Relaxed structures: InN

A uniaxial stress strained InN along [110]. Positive strain is tensile. The atoms and the rest of the lattice relaxed, so that the only stress is the imposed one.

InN (Fm-3m), -3% uniaxial strain along [110], relaxed in HSE06 (our DFT code):
{"group": "Immm", "cell": {"a": 3.182, "b": 3.288, "c": 4.698}, "sites": [["In", "2a", 0, 0, 0], ["N", "2c", 0, 0, 0.5]]}

InN (Fm-3m), -3% uniaxial strain along [110], relaxed in PBEsol (our DFT code):
{"group": "Immm", "cell": {"a": 3.188, "b": 3.299, "c": 4.702}, "sites": [["In", "2a", 0, 0, 0], ["N", "2c", 0, 0, 0.5]]}

InN (Fm-3m), -3% uniaxial strain along [110], relaxed in r2SCAN (our DFT code):
{"group": "Immm", "cell": {"a": 3.193, "b": 3.301, "c": 4.713}, "sites": [["In", "2a", 0, 0, 0], ["N", "2c", 0, 0, 0.5]]}

InN (Fm-3m), -3% uniaxial strain along [110], relaxed in PBEsol+D3 (GPAW):
{"group": "Immm", "cell": {"a": 3.167, "b": 3.282, "c": 4.665}, "sites": [["In", "2a", 0, 0, 0], ["N", "2c", 0, 0, 0.5]]}

InN (Fm-3m), -3% uniaxial strain along [110], relaxed in MS-B86bl (VASP):
{"group": "Immm", "cell": {"a": 3.21, "b": 3.324, "c": 4.743}, "sites": [["In", "2a", 0, 0, 0], ["N", "2c", 0, 0, 0.5]]}

InN (Fm-3m), -3% uniaxial strain along [110], relaxed in r2SCAN+SOC (our DFT code):
{"group": "Immm", "cell": {"a": 3.193, "b": 3.3, "c": 4.713}, "sites": [["In", "2a", 0, 0, 0], ["N", "2c", 0, 0, 0.5]]}

InN (Fm-3m), -3% uniaxial strain along [110], relaxed in optB88-vdW (SIESTA):
{"group": "Immm", "cell": {"a": 3.25, "b": 3.362, "c": 4.787}, "sites": [["In", "2a", 0, 0, 0], ["N", "2c", 0, 0, 0.5]]}

InN (Fm-3m), -1.5% uniaxial strain along [110], relaxed in HSE06 (our DFT code):
{"group": "Immm", "cell": {"a": 3.231, "b": 3.283, "c": 4.669}, "sites": [["In", "2a", 0, 0, 0], ["N", "2c", 0, 0, 0.5]]}

InN (Fm-3m), -1.5% uniaxial strain along [110], relaxed in PBEsol (our DFT code):
{"group": "Immm", "cell": {"a": 3.237, "b": 3.292, "c": 4.675}, "sites": [["In", "2a", 0, 0, 0], ["N", "2c", 0, 0, 0.5]]}

InN (Fm-3m), -1.5% uniaxial strain along [110], relaxed in r2SCAN (our DFT code):
{"group": "Immm", "cell": {"a": 3.242, "b": 3.295, "c": 4.685}, "sites": [["In", "2a", 0, 0, 0], ["N", "2c", 0, 0, 0.5]]}

InN (Fm-3m), -1.5% uniaxial strain along [110], relaxed in PBEsol+D3 (GPAW):
{"group": "Immm", "cell": {"a": 3.216, "b": 3.273, "c": 4.642}, "sites": [["In", "2a", 0, 0, 0], ["N", "2c", 0, 0, 0.5]]}

InN (Fm-3m), -1.5% uniaxial strain along [110], relaxed in MS-B86bl (VASP):
{"group": "Immm", "cell": {"a": 3.26, "b": 3.315, "c": 4.714}, "sites": [["In", "2a", 0, 0, 0], ["N", "2c", 0, 0, 0.5]]}

InN (Fm-3m), -1.5% uniaxial strain along [110], relaxed in r2SCAN+SOC (our DFT code):
{"group": "Immm", "cell": {"a": 3.242, "b": 3.295, "c": 4.684}, "sites": [["In", "2a", 0, 0, 0], ["N", "2c", 0, 0, 0.5]]}

InN (Fm-3m), -1.5% uniaxial strain along [110], relaxed in optB88-vdW (SIESTA):
{"group": "Immm", "cell": {"a": 3.3, "b": 3.356, "c": 4.762}, "sites": [["In", "2a", 0, 0, 0], ["N", "2c", 0, 0, 0.5]]}

InN (Fm-3m), +1.5% uniaxial strain along [110], relaxed in HSE06 (our DFT code):
{"group": "Immm", "cell": {"a": 3.278, "b": 3.329, "c": 4.608}, "sites": [["In", "2a", 0, 0, 0], ["N", "2c", 0, 0, 0.5]]}

InN (Fm-3m), +1.5% uniaxial strain along [110], relaxed in PBEsol (our DFT code):
{"group": "Immm", "cell": {"a": 3.283, "b": 3.336, "c": 4.62}, "sites": [["In", "2a", 0, 0, 0], ["N", "2c", 0, 0, 0.5]]}

InN (Fm-3m), +1.5% uniaxial strain along [110], relaxed in r2SCAN (our DFT code):
{"group": "Immm", "cell": {"a": 3.289, "b": 3.341, "c": 4.625}, "sites": [["In", "2a", 0, 0, 0], ["N", "2c", 0, 0, 0.5]]}

InN (Fm-3m), +1.5% uniaxial strain along [110], relaxed in MS-B86bl (VASP):
{"group": "Immm", "cell": {"a": 3.31, "b": 3.359, "c": 4.654}, "sites": [["In", "2a", 0, 0, 0], ["N", "2c", 0, 0, 0.5]]}

InN (Fm-3m), +1.5% uniaxial strain along [110], relaxed in r2SCAN+SOC (our DFT code):
{"group": "Immm", "cell": {"a": 3.289, "b": 3.341, "c": 4.625}, "sites": [["In", "2a", 0, 0, 0], ["N", "2c", 0, 0, 0.5]]}

InN (Fm-3m), +1.5% uniaxial strain along [110], relaxed in optB88-vdW (SIESTA):
{"group": "Immm", "cell": {"a": 3.346, "b": 3.4, "c": 4.713}, "sites": [["In", "2a", 0, 0, 0], ["N", "2c", 0, 0, 0.5]]}

InN (Fm-3m), +3% uniaxial strain along [110], relaxed in HSE06 (our DFT code):
{"group": "Immm", "cell": {"a": 3.278, "b": 3.378, "c": 4.577}, "sites": [["In", "2a", 0, 0, 0], ["N", "2c", 0, 0, 0.5]]}

InN (Fm-3m), +3% uniaxial strain along [110], relaxed in PBEsol (our DFT code):
{"group": "Immm", "cell": {"a": 3.28, "b": 3.385, "c": 4.592}, "sites": [["In", "2a", 0, 0, 0], ["N", "2c", 0, 0, 0.5]]}

InN (Fm-3m), +3% uniaxial strain along [110], relaxed in r2SCAN (our DFT code):
{"group": "Immm", "cell": {"a": 3.288, "b": 3.39, "c": 4.595}, "sites": [["In", "2a", 0, 0, 0], ["N", "2c", 0, 0, 0.5]]}

InN (Fm-3m), +3% uniaxial strain along [110], relaxed in PBEsol+D3 (GPAW):
{"group": "Immm", "cell": {"a": 3.254, "b": 3.363, "c": 4.568}, "sites": [["In", "2a", 0, 0, 0], ["N", "2c", 0, 0, 0.5]]}

InN (Fm-3m), +3% uniaxial strain along [110], relaxed in MS-B86bl (VASP):
{"group": "Immm", "cell": {"a": 3.309, "b": 3.409, "c": 4.624}, "sites": [["In", "2a", 0, 0, 0], ["N", "2c", 0, 0, 0.5]]}

InN (Fm-3m), +3% uniaxial strain along [110], relaxed in r2SCAN+SOC (our DFT code):
{"group": "Immm", "cell": {"a": 3.288, "b": 3.39, "c": 4.595}, "sites": [["In", "2a", 0, 0, 0], ["N", "2c", 0, 0, 0.5]]}

InN (Fm-3m), +3% uniaxial strain along [110], relaxed in optB88-vdW (SIESTA):
{"group": "Immm", "cell": {"a": 3.343, "b": 3.451, "c": 4.686}, "sites": [["In", "2a", 0, 0, 0], ["N", "2c", 0, 0, 0.5]]}

InN (Fm-3m), +3% uniaxial strain along [110], other dimensions held, relaxed in HSE06 (our DFT code):
{"group": "Immm", "cell": {"a": 3.28, "b": 3.378, "c": 4.639}, "sites": [["In", "2a", 0, 0, 0], ["N", "2c", 0, 0, 0.5]]}

InN (Fm-3m), +3% uniaxial strain along [110], other dimensions held, relaxed in PBEsol (our DFT code):
{"group": "Immm", "cell": {"a": 3.286, "b": 3.385, "c": 4.648}, "sites": [["In", "2a", 0, 0, 0], ["N", "2c", 0, 0, 0.5]]}

InN (Fm-3m), +3% uniaxial strain along [110], other dimensions held, relaxed in r2SCAN (our DFT code):
{"group": "Immm", "cell": {"a": 3.292, "b": 3.39, "c": 4.655}, "sites": [["In", "2a", 0, 0, 0], ["N", "2c", 0, 0, 0.5]]}

InN (Fm-3m), +3% uniaxial strain along [110], other dimensions held, relaxed in MS-B86bl (VASP):
{"group": "Immm", "cell": {"a": 3.31, "b": 3.409, "c": 4.681}, "sites": [["In", "2a", 0, 0, 0], ["N", "2c", 0, 0, 0.5]]}

InN (Fm-3m), +3% uniaxial strain along [110], other dimensions held, relaxed in r2SCAN+SOC (our DFT code):
{"group": "Immm", "cell": {"a": 3.291, "b": 3.39, "c": 4.655}, "sites": [["In", "2a", 0, 0, 0], ["N", "2c", 0, 0, 0.5]]}

InN (Fm-3m), +3% uniaxial strain along [110], other dimensions held, relaxed in optB88-vdW (SIESTA):
{"group": "Immm", "cell": {"a": 3.35, "b": 3.451, "c": 4.738}, "sites": [["In", "2a", 0, 0, 0], ["N", "2c", 0, 0, 0.5]]}
